Relaxed structures: Hg7S2Te5

In Hg7S2Te5, a fraction x of the S atoms was replaced by Se. Every composition used one cell of 14 atoms with 2 of these sites, and the atoms and the lattice relaxed.

Hg7S2Te5 (Cm), relaxed in LDA (VASP):
{"group": "Cm", "cell": {"a": 19.189, "b": 4.452, "c": 10.865, "beta": 111.62}, "sites": [["Hg", "2a", 0.0037, 0, 0.9936], ["Hg", "2a", 0.0679, 0.5, 0.696], ["Hg", "2a", 0.153, 0, 0.4174], ["Hg", "2a", 0.2246, 0.5, 0.1571], ["Hg", "2a", 0.2838, 0, 0.8901], ["Hg", "2a", 0.3421, 0.5, 0.569], ["Hg", "2a", 0.4228, 0, 0.2772], ["S", "2a", 0.2134, 0.5, 0.3843], ["S", "2a", 0.2853, 0, 0.1227], ["Te", "2a", 0.0018, 0, 0.2481], ["Te", "2a", 0.081, 0.5, 0.9612], ["Te", "2a", 0.148, 0, 0.6714], ["Te", "2a", 0.3536, 0.5, 0.8313], ["Te", "2a", 0.4188, 0, 0.5308]]}

Hg7Se2Te5 (Cm), relaxed in LDA (VASP):
{"group": "Cm", "cell": {"a": 19.484, "b": 4.501, "c": 10.992, "beta": 111.8}, "sites": [["Hg", "2a", 0.0023, 0, 0.996], ["Hg", "2a", 0.0688, 0.5, 0.7037], ["Hg", "2a", 0.1488, 0, 0.4223], ["Hg", "2a", 0.2209, 0.5, 0.1509], ["Hg", "2a", 0.2844, 0, 0.8758], ["Hg", "2a", 0.3485, 0.5, 0.5705], ["Hg", "2a", 0.426, 0, 0.2811], ["Se", "2a", 0.2137, 0.5, 0.3877], ["Se", "2a", 0.2859, 0, 0.1166], ["Te", "2a", 0.0012, 0, 0.2485], ["Te", "2a", 0.0771, 0.5, 0.9629], ["Te", "2a", 0.1452, 0, 0.6741], ["Te", "2a", 0.355, 0.5, 0.8276], ["Te", "2a", 0.4224, 0, 0.5323]]}
